Monoclinic Ag4HClBr2 from first principles

This crystal was derived from K4HClBr2 (P2/m) by replacing K by Ag.

How was it computed?
Structure relaxed by HSE06 in our DFT code. Relaxed separately: r2SCAN (our DFT code) and the machine-learned potential SevenNet-0.

Computing times, on virtual CPUs of a shared AMD EPYC server
Method | k-points | One run
HSE06 (our DFT code) | 6×9×6 | 56 s on 8 CPUs
HSE06 (VASP) | 3×4×3 | not given
r2SCAN (our DFT code) | 6×9×6 | 96 s on 1 CPU
r2SCAN+D4 (our DFT code) | 6×9×6 | 64 s on 1 CPU
M06-SX (VASP) | 3×5×3 | not given
SevenNet-0 | n/a | under 1 s on 1 CPU
One run is the wall time to compute the 8-atom cell from scratch, at fixed geometry with those k-points, plus any analysis of its bands, orbitals and charges, which differs between methods. Semilocal runs correct the energies, forces and stresses of HSE06 (VASP) for a coarse k-mesh, and a single run's time leaves them out.

An atom moved by 1.0 Å as the cell relaxed, so its bonds may not be those that it was built with. A machine-learned potential finds that this structure, once disturbed, distorts and gains at least 47 meV per atom. The formation energy's elemental references include the Br2 molecule.

Where are the atoms?
data_Ag4HClBr2
_symmetry_space_group_name_H-M 'P2/m'
_symmetry_Int_Tables_number 10
_cell_length_a 6.873
_cell_length_b 3.785
_cell_length_c 6.918
_cell_angle_alpha 90
_cell_angle_beta 116.36
_cell_angle_gamma 90
loop_
_atom_site_label
_atom_site_fract_x
_atom_site_fract_y
_atom_site_fract_z
H1 0 0 0
Cl1 0.5 0.5 0
Ag1 0.8318 0 0.1497
Ag2 0.207 0.5 0.2095
Br1 0 0.5 0.5
Br2 0.5 0 0.5

What is known of its stability?
At 0 K, SevenNet-0 finds it unstable, with imaginary vibration at the zone centre (down to 52i cm⁻¹).

What does the calculation predict?
Band gap (eV): HSE06 gives 0.97, r2SCAN gives 0.39
Formation energy (eV/atom): HSE06 gives −0.293, r2SCAN gives −0.340, SevenNet-0 gives −0.232
Volume per atom (Å³): HSE06 gives 20.16, r2SCAN gives 19.80, SevenNet-0 gives 20.79
Bulk modulus (GPa): SevenNet-0 gives 44

In HSE06 the gap is indirect; the conduction edge is mainly Ag s, Ag p and Ag d. Local-orbital LDA in the program SIESTA disagrees on the band gap, giving 0.00 eV. SOGGA typically makes a semiconductor's gap 1.2 eV too narrow. SOGGA in the program VASP disagrees on the band gap, giving 0.00 eV.